Computed properties of Au15AgSn4 (P4/mmm)

This crystal was derived from Pd15CuSn4 (P4/mmm) by replacing Cu by Ni, then replacing Ni by Ag, then replacing Pd by Au.

How was it computed?
We optimised the atoms and lattice with plane-wave PBEsol, keeping the symmetry. For comparison we relaxed it with the hybrid HSE06 and the machine-learned potential PET-OMat-S.

Computing times, on virtual CPUs of a shared AMD EPYC server
Method | k-points | One run
PBEsol | 8×8×2 | 67 s on 2 CPUs
r2SCAN | 8×8×2 | 60 s on 2 CPUs
HSE06 | 8×8×2 | 57 s on 16 CPUs
HISS | 8×8×2 | 75 s on 16 CPUs
PET-OMat-S | n/a | under 1 s on 1 CPU
One run is the wall time to compute the 20-atom cell from scratch, at fixed geometry with those k-points, plus any analysis of its bands, orbitals and charges, which differs between methods.

A machine-learned potential finds that this structure, once disturbed, distorts and gains at least 34 meV per atom. HSE06 tends to make a metal's bands too wide and its moments too large, so a GGA is often nearer to measurement. The density of states is a broadened average over interpolated bands, and can be 20% or more from the value at the Fermi level itself.

Where are the atoms?
The crystal is tetragonal, P4/mmm (No. 123), with a = 4.198 Å, c = 20.634 Å. Its sites are Ag 1c (1/2, 1/2, 0); Au 1a (0, 0, 0), 2e (0, 1/2, 1/2), 2g (0, 0, 0.1950), 2g (0, 0, 0.3977), 4i (0, 1/2, 0.0946), 4i (0, 1/2, 0.2961); Sn 2h (1/2, 1/2, 0.1944), 2h (1/2, 1/2, 0.3983).

What is known of its stability?
At 0 K, PBEsol finds no imaginary vibration at the zone centre, though r2SCAN in a DFT program finds a vibration that is very soft or unstable.

What does the calculation predict?
Property | PBEsol | HSE06 | PET-OMat-S
Formation energy (eV/atom) | −0.033 | −0.009 | −0.032
Volume per atom (Å³) | 18.18 | 18.71 | 19.35
Bulk modulus (GPa) | 132 | n/a | n/a
Density of states within 0.4 eV of E_F (states/eV per atom) | 0.36 | 0.29 | n/a
Shear modulus (GPa) | 5 | n/a | n/a
Debye temperature from elasticity (K) | 73 | n/a | n/a

It has no band gap in PBEsol. It has none in HSE06 or HISS either.